NaScSn2O6 (I-42m)

NaScSn2O6 was built from NaScTi2O6 (I-42m; itself made from SrTiO3 by substitution) by replacing Ti by Sn.

PBE: plane-wave DFT (VASP), gave the structure
SevenNet-l3i5: machine-learned potential, relaxed for itself

Computing times, on virtual CPUs of a shared server
Method | k-points | One run
PBE (VASP) | 6×6×6 | 3.3 min on 1 CPU
SevenNet-l3i5 | n/a | under 1 s on 1 CPU
One run is the wall time to compute the 10-atom cell from scratch, at fixed geometry with those k-points, plus any analysis of its bands, orbitals and charges, which differs between methods.

A machine-learned potential finds that this structure, once disturbed, distorts and gains at least 113 meV per atom.

data_NaScSn2O6
_symmetry_space_group_name_H-M 'I-42m'
_symmetry_Int_Tables_number 121
_cell_length_a 5.54
_cell_length_b 5.54
_cell_length_c 8.129
_cell_angle_alpha 90
_cell_angle_beta 90
_cell_angle_gamma 90
loop_
_atom_site_label
_atom_site_fract_x
_atom_site_fract_y
_atom_site_fract_z
O1 0.3329 0.3329 0.2114
O2 0 0.5 0
Na1 0 0 0
Sc1 0 0 0.5
Sn1 0 0.5 0.25

Sc has 4 O at 2.16 Å.

At 0 K, SevenNet-l3i5 finds it unstable, with imaginary vibration at the zone centre (down to 242i cm⁻¹).

Property | PBE | SevenNet-l3i5
Band gap (eV) | 1.56 | n/a
Formation energy (eV/atom) | −1.941 | −1.946
Volume per atom (Å³) | 12.47 | 12.42
Harmonic-mean electron mass (m_e) | 0.319 | n/a
Harmonic-mean hole mass (m_e) | 1.10 | n/a

In PBE the gap is direct; the valence edge is mainly O p; the conduction edge is mainly Sn s and O s.